Relaxed structures: Cd5HgZn2Se8

A uniaxial stress strained Cd5HgZn2Se8 along [0001]. Positive strain is tensile. Indices refer to the conventional cell of the ordered crystal (P3m1). The atoms and the rest of the lattice relaxed, so that the only stress is the imposed one.

Cd5HgZn2Se8 (P3m1), -2% uniaxial strain along [0001], relaxed in PBE (VASP):
{"group": "P3m1", "cell": {"a": 4.33, "c": 27.767}, "sites": [["Cd", "1a", 0, 0, 0.6273], ["Cd", "1a", 0, 0, 0.8844], ["Cd", "1c", "2/3", "1/3", 0.2395], ["Cd", "1c", "2/3", "1/3", 0.4987], ["Cd", "1c", "2/3", "1/3", 0.7557], ["Hg", "1a", 0, 0, 0.3698], ["Se", "1a", 0, 0, 0.2072], ["Se", "1a", 0, 0, 0.4663], ["Se", "1a", 0, 0, 0.7232], ["Se", "1a", 0, 0, 0.9806], ["Se", "1c", "2/3", "1/3", 0.0941], ["Se", "1c", "2/3", "1/3", 0.3355], ["Se", "1c", "2/3", "1/3", 0.5947], ["Se", "1c", "2/3", "1/3", 0.8516], ["Zn", "1a", 0, 0, 0.1181], ["Zn", "1c", "2/3", "1/3", 0.0049]]}

Cd5HgZn2Se8 (P3m1), -1% uniaxial strain along [0001], relaxed in PBE (VASP):
{"group": "P3m1", "cell": {"a": 4.316, "c": 28.05}, "sites": [["Cd", "1a", 0, 0, 0.6277], ["Cd", "1a", 0, 0, 0.8848], ["Cd", "1c", "2/3", "1/3", 0.2399], ["Cd", "1c", "2/3", "1/3", 0.4991], ["Cd", "1c", "2/3", "1/3", 0.7561], ["Hg", "1a", 0, 0, 0.3702], ["Se", "1a", 0, 0, 0.2068], ["Se", "1a", 0, 0, 0.466], ["Se", "1a", 0, 0, 0.7229], ["Se", "1a", 0, 0, 0.9803], ["Se", "1c", "2/3", "1/3", 0.0938], ["Se", "1c", "2/3", "1/3", 0.3352], ["Se", "1c", "2/3", "1/3", 0.5944], ["Se", "1c", "2/3", "1/3", 0.8513], ["Zn", "1a", 0, 0, 0.1183], ["Zn", "1c", "2/3", "1/3", 0.0051]]}

Cd5HgZn2Se8 (P3m1), +1% uniaxial strain along [0001], relaxed in PBE (VASP):
{"group": "P3m1", "cell": {"a": 4.289, "c": 28.617}, "sites": [["Cd", "1a", 0, 0, 0.6284], ["Cd", "1a", 0, 0, 0.8855], ["Cd", "1c", "2/3", "1/3", 0.2404], ["Cd", "1c", "2/3", "1/3", 0.4998], ["Cd", "1c", "2/3", "1/3", 0.7569], ["Hg", "1a", 0, 0, 0.3709], ["Se", "1a", 0, 0, 0.206], ["Se", "1a", 0, 0, 0.4653], ["Se", "1a", 0, 0, 0.7223], ["Se", "1a", 0, 0, 0.9797], ["Se", "1c", "2/3", "1/3", 0.0931], ["Se", "1c", "2/3", "1/3", 0.3345], ["Se", "1c", "2/3", "1/3", 0.5938], ["Se", "1c", "2/3", "1/3", 0.8508], ["Zn", "1a", 0, 0, 0.1187], ["Zn", "1c", "2/3", "1/3", 0.0056]]}

Cd5HgZn2Se8 (P3m1), +2% uniaxial strain along [0001], relaxed in PBE (VASP):
{"group": "P3m1", "cell": {"a": 4.277, "c": 28.9}, "sites": [["Cd", "1a", 0, 0, 0.6287], ["Cd", "1a", 0, 0, 0.8858], ["Cd", "1c", "2/3", "1/3", 0.2407], ["Cd", "1c", "2/3", "1/3", 0.5001], ["Cd", "1c", "2/3", "1/3", 0.7572], ["Hg", "1a", 0, 0, 0.3713], ["Se", "1a", 0, 0, 0.2057], ["Se", "1a", 0, 0, 0.4651], ["Se", "1a", 0, 0, 0.7221], ["Se", "1a", 0, 0, 0.9794], ["Se", "1c", "2/3", "1/3", 0.0927], ["Se", "1c", "2/3", "1/3", 0.3343], ["Se", "1c", "2/3", "1/3", 0.5936], ["Se", "1c", "2/3", "1/3", 0.8506], ["Zn", "1a", 0, 0, 0.1188], ["Zn", "1c", "2/3", "1/3", 0.0057]]}

Cd5HgZn2Se8 (P3m1), +2% uniaxial strain along [0001], other dimensions held, relaxed in PBE (VASP):
{"group": "P3m1", "cell": {"a": 4.302, "c": 28.9}, "sites": [["Cd", "1a", 0, 0, 0.6285], ["Cd", "1a", 0, 0, 0.8855], ["Cd", "1c", "2/3", "1/3", 0.2406], ["Cd", "1c", "2/3", "1/3", 0.4999], ["Cd", "1c", "2/3", "1/3", 0.757], ["Hg", "1a", 0, 0, 0.3711], ["Se", "1a", 0, 0, 0.2059], ["Se", "1a", 0, 0, 0.4653], ["Se", "1a", 0, 0, 0.7222], ["Se", "1a", 0, 0, 0.9794], ["Se", "1c", "2/3", "1/3", 0.0929], ["Se", "1c", "2/3", "1/3", 0.3345], ["Se", "1c", "2/3", "1/3", 0.5937], ["Se", "1c", "2/3", "1/3", 0.8506], ["Zn", "1a", 0, 0, 0.1189], ["Zn", "1c", "2/3", "1/3", 0.0057]]}
